Crystal record: NaMnW2O8 (P2/c)

The starting structure is that of NaFeW2O8 (P2/c), with Fe replaced by Mn.

VASP relaxed the atoms and the lattice in PBE+U, with PBE PAW potentials (O, Na_pv, Mn_pv, W_sv), a 520 eV cutoff, Gaussian smearing of 0.05 eV, U = 3.9 eV on Mn d, U = 6.2 eV on W d and 2×4×5 k-points along the computed cell's own vectors. r2SCAN was run once at that geometry, with no U, from the same starting spins. The spins are collinear and spin–orbit coupling is left out, so no moment has an orbital part. An atom's moment is the part within a sphere round it, so the atoms' moments needn't add up to the cell's. In a test, such moments on V to Ni lay typically 0.2 to 0.4 μB from measured ordered moments. In a test, a search of spin orders like the one below ended with antiparallel spins for three in four known antiferromagnets, and with parallel ones for seven in eight ferromagnets.

Computing times, on virtual CPUs of a shared Intel Xeon server
Method | k-points | Work | Runs | Total CPU time
PBE+U (VASP) | 2×4×5 | 1 cell of 24 atoms, relaxed | 5 | 2.1 h
r2SCAN (VASP) | 2×4×5 | 1 cell of 24 atoms, fixed geometry | 1 | 55 min
A total includes any relaxation, mostly from another method's geometry, and further runs for band edges, spin states, other properties or references, whose cells and meshes can differ.

The PBE+U formation energy is against the pure elements, each relaxed by the same method but with no U on Mn or W. It includes the fitted corrections of Wang et al. (2021) that the Materials Project uses: −0.687 eV for each O, −1.668 eV for each Mn and −4.438 eV for each W. In a test on known compounds, such values lay typically 0.05 eV per atom from measured enthalpies, and over 0.18 in one case of ten. It doesn't show whether the crystal is stable against other compounds.

Net spin moment of the 24-atom cell: PBE+U gives 0.00 μB, r2SCAN gives 0.00 μB
Formation energy: PBE+U gives −2.176 eV/atom
Volume: PBE+U gives 12.44 Å³ per atom

In PBE+U the state given has antiparallel spins that cancel, and a gap at the computed k-points. Its spins started with sizes of 5 μB on Mn. The crystal was first relaxed from a start with parallel spins, and one other pattern of signs was then tried at that geometry. That lay 3 meV per atom of Mn below the first state, so it was relaxed in its turn and is the one given. The first had parallel spins, with a net moment of 8.00 μB for this cell. So small a difference leaves the true order open. The relaxation kept the symmetry of the atoms and their starting spins. Any distortions of under 0.02 Å were then averaged out.

The crystal is monoclinic (P2/c). Its 24-atom cell in extended XYZ format, in Å:
24
Lattice="10.0272 0 -0.098 0 5.8983 0 -0.1314 0 5.0509" pbc="T T T"
O 8.619 5.179 4.646
O 1.211 5.179 2.833
O 1.277 0.72 0.307
O 8.685 0.72 2.12
O 6.626 5.367 2.769
O 3.204 5.367 4.709
O 3.27 0.532 2.184
O 6.691 0.532 0.244
O 8.899 3.737 2.07
O 1.062 3.737 0.357
O 0.996 2.161 2.883
O 8.834 2.161 4.596
O 6.406 2.211 3.117
O 3.424 2.211 4.361
O 3.49 3.688 1.836
O 6.472 3.688 0.592
Na 4.981 1.877 1.214
Na 4.915 4.021 3.739
Mn -0.033 1.988 1.263
Mn -0.099 3.91 3.788
W 7.62 4.895 1.183
W 2.341 4.895 1.244
W 2.276 1.003 3.77
W 7.555 1.003 3.708

Spin moments in μB, in the same order of atoms:
PBE+U: 0.00 0.00 0.00 0.00 0.00 0.00 0.00 0.00 0.04 0.04 −0.04 −0.04 0.00 0.00 0.00 0.00 0.00 0.00 3.88 −3.88 −0.02 −0.02 0.02 0.02
r2SCAN: −0.02 −0.02 0.02 0.02 0.00 0.00 0.00 0.00 0.03 0.03 −0.03 −0.03 0.00 0.00 0.00 0.00 0.00 0.00 3.73 −3.73 −0.02 −0.02 0.02 0.02